Relaxed structures: Zr4Mo4CN7

One point defect at a time was put into Zr4Mo4CN7: N vacancy (site 1 of 7); Mo vacancy (site 3 of 4). The perfect cell has 32 atoms. Its lattice was held, and the atoms relaxed.

A neutral N vacancy (site 1 of 7) in Zr4Mo4CN7 (Pm), 32-atom cell, relaxed in r2SCAN:
31
Lattice="0 -6.055 0 -5.2347 -3.0275 -0.0012 -0.0035 3.0275 -11.4265" pbc="T T T"
Zr -0.082 -1.514 -11.36
Zr -0.086 1.514 -11.372
Mo -2.737 -3.2 -11.338
Mo -2.737 0.172 -11.338
N -3.511 -1.514 -10.052
N -3.549 -4.541 -9.921
N -0.91 -3.043 -9.848
N -0.91 0.015 -9.848
Mo -2.781 -2.893 -8.575
Mo -5.115 -1.514 -8.567
Mo -2.781 -0.135 -8.575
Mo -5.137 -4.541 -8.542
N -1.779 -4.541 -7.324
N -1.725 -1.514 -7.276
N -4.397 -6.069 -7.171
N -4.397 -3.014 -7.171
Mo -0.08 -4.541 -5.806
Zr -2.53 -3.048 -5.755
Mo -0.035 -1.514 -5.783
Zr -2.53 0.02 -5.755
N -0.797 -3.023 -4.359
N -3.412 -1.514 -4.362
N -0.797 -0.005 -4.359
N -3.453 -4.541 -4.339
Zr -5.109 -7.569 -2.972
Zr -5.152 -4.541 -2.91
Zr -2.54 -6.049 -2.81
Zr -2.54 -3.033 -2.81
C -4.301 -6.072 -1.365
C -4.301 -3.011 -1.365
N -1.805 -1.514 -1.332

A neutral N vacancy (site 1 of 7) in Zr4Mo4CN7 (Pm), 32-atom cell, relaxed in PBEsol:
31
Lattice="0 -5.9658 0 -5.1692 -2.9829 0.0066 0.0135 2.9829 -11.4551" pbc="T T T"
Mo -2.681 -3.124 -11.36
Zr -0.075 -1.491 -11.395
Mo -2.681 0.141 -11.36
Zr -0.056 1.491 -11.386
N -3.48 -4.474 -9.961
N -3.43 -1.491 -10.045
N -0.891 -2.997 -9.868
N -0.891 0.015 -9.868
Mo -5.083 -4.474 -8.569
Mo -2.695 -2.885 -8.591
Mo -5.047 -1.491 -8.579
Mo -2.695 -0.098 -8.591
N -1.71 -4.474 -7.319
N -1.682 -1.491 -7.281
N -4.333 -5.969 -7.202
N -4.333 -2.98 -7.202
Mo -5.153 -4.474 -5.783
Zr -2.53 -2.998 -5.77
Zr -2.53 0.015 -5.77
Mo -0.016 1.491 -5.811
N -3.433 -4.474 -4.351
N -0.779 -2.98 -4.401
N -3.398 -1.491 -4.37
N -0.779 -0.003 -4.401
Zr -5.058 -7.457 -2.961
Zr -5.111 -4.474 -2.891
Zr -2.517 -5.968 -2.83
Zr -2.517 -2.981 -2.83
C -4.236 -5.982 -1.344
C -4.236 -2.967 -1.344
N -1.803 -1.491 -1.309

A neutral Mo vacancy (site 3 of 4) in Zr4Mo4CN7 (Pm), 32-atom cell, relaxed in r2SCAN:
31
Lattice="0 -6.055 0 -5.2347 -3.0275 -0.0012 -0.0035 3.0275 -11.4265" pbc="T T T"
Mo -2.741 -3.028 -11.422
Zr -0.07 -1.493 -11.394
Zr -0.07 1.493 -11.394
N -3.379 -4.484 -9.974
N -3.379 -1.572 -9.974
N -0.812 -3.028 -9.855
N -0.724 0 -9.733
Mo -2.778 0 -8.734
Mo -5.023 -4.639 -8.576
Mo -2.729 -3.028 -8.562
Mo -5.023 -1.416 -8.576
N -1.689 -4.525 -7.239
N -4.282 -3.028 -7.205
N -1.689 -1.53 -7.239
N -4.334 -6.055 -7.135
Mo -5.212 -4.357 -5.81
Mo -5.212 -1.699 -5.81
Zr -2.556 0 -5.837
Zr -2.527 -3.028 -5.607
N -0.686 -3.028 -4.543
N -0.879 0 -4.373
N -3.513 -4.501 -4.27
N -3.513 -1.554 -4.27
Zr -2.735 -6.055 -2.885
Zr -0.139 -4.509 -2.946
Zr -0.139 -1.546 -2.946
Zr -2.788 -3.028 -2.247
C -4.399 -6.055 -1.449
N -1.771 -4.684 -1.443
C -4.614 -3.028 -1.408
N -1.771 -1.371 -1.443

A neutral Mo vacancy (site 3 of 4) in Zr4Mo4CN7 (Pm), 32-atom cell, relaxed in PBEsol:
31
Lattice="0 -5.9658 0 -5.1692 -2.9829 0.0066 0.0135 2.9829 -11.4551" pbc="T T T"
Zr -0.056 -1.475 -11.417
Zr -0.056 1.475 -11.417
N -3.337 -4.41 -9.984
N -3.337 -1.556 -9.984
N -0.786 -2.983 -9.872
N -0.739 0 -9.753
Mo -2.699 0 -8.728
Mo -4.97 -4.532 -8.589
Mo -2.637 -2.983 -8.581
Mo -4.97 -1.434 -8.589
N -1.643 -4.469 -7.268
N -1.643 -1.496 -7.268
N -4.302 -5.966 -7.166
N -4.214 -2.983 -7.216
Mo -5.119 -4.325 -5.815
Mo -5.119 -1.64 -5.815
Zr -2.538 0 -5.834
Zr -2.489 -2.983 -5.638
N -0.645 -2.983 -4.573
N -0.84 0 -4.414
N -3.479 -4.442 -4.305
N -3.479 -1.524 -4.305
Zr -2.683 -5.966 -2.902
Zr -0.14 -4.438 -2.95
Zr -0.14 -1.527 -2.95
Zr -2.749 -2.983 -2.259
C -4.31 -5.966 -1.413
N -1.752 -4.625 -1.4
C -4.575 -2.983 -1.407
N -1.752 -1.341 -1.4
Mo -2.689 -5.966 0.003
